Relaxed structures: CaCO3

In CaCO3, every C atom was replaced by Si or Ge. Each began in the structure of CaCO3, and the atoms and the lattice relaxed within its symmetry.

CaCO3 (R-3c), relaxed in PBE+D3(BJ) (SIESTA):
{"group": "R-3c", "cell": {"a": 5.018, "c": 16.996}, "sites": [["C", "6a", 0, 0, 0.25], ["Ca", "6b", 0, 0, 0], ["O", "18e", 0, 0.2605, 0.75]]}

CaSiO3 (R-3c), relaxed in PBEsol (VASP):
{"group": "R-3c", "cell": {"a": 5.401, "c": 16.169}, "sites": [["Ca", "6b", 0, 0, 0], ["O", "18e", 0, 0.2937, 0.25], ["Si", "6a", 0, 0, 0.25]]}

CaSiO3 (R-3c), relaxed in PBE+D3(BJ) (SIESTA):
{"group": "R-3c", "cell": {"a": 5.398, "c": 16.305}, "sites": [["Ca", "6b", 0, 0, 0], ["O", "18e", 0, 0.2957, 0.75], ["Si", "6a", 0, 0, 0.25]]}

CaGeO3 (R-3c), relaxed in PBEsol (VASP):
{"group": "R-3c", "cell": {"a": 5.538, "c": 16.03}, "sites": [["Ca", "6b", 0, 0, 0], ["Ge", "6a", 0, 0, 0.25], ["O", "18e", 0, 0.3083, 0.75]]}

CaGeO3 (R-3c), relaxed in PBE (Quantum ESPRESSO):
{"group": "R-3c", "cell": {"a": 5.591, "c": 16.507}, "sites": [["Ca", "6b", 0, 0, 0], ["Ge", "6a", 0, 0, 0.25], ["O", "18e", 0, 0.3075, 0.25]]}

CaGeO3 (R-3c), relaxed in PBE+D3(BJ) (SIESTA):
{"group": "R-3c", "cell": {"a": 5.572, "c": 16.245}, "sites": [["Ca", "6b", 0, 0, 0], ["Ge", "6a", 0, 0, 0.25], ["O", "18e", 0, 0.3119, 0.75]]}

CaSiO3 (R-3c), held on the lattice of CaCO3, relaxed in PBEsol (VASP):
{"group": "R-3c", "cell": {"a": 5.007, "c": 16.855}, "sites": [["Ca", "6b", 0, 0, 0], ["O", "18e", 0, 0.3124, 0.25], ["Si", "6a", 0, 0, 0.25]]}

CaSiO3 (R-3c), held on the lattice of CaCO3, relaxed in PBE+D3(BJ) (SIESTA):
{"group": "R-3c", "cell": {"a": 5.018, "c": 16.996}, "sites": [["Ca", "6b", 0, 0, 0], ["O", "18e", 0, 0.3133, 0.25], ["Si", "6a", 0, 0, 0.25]]}
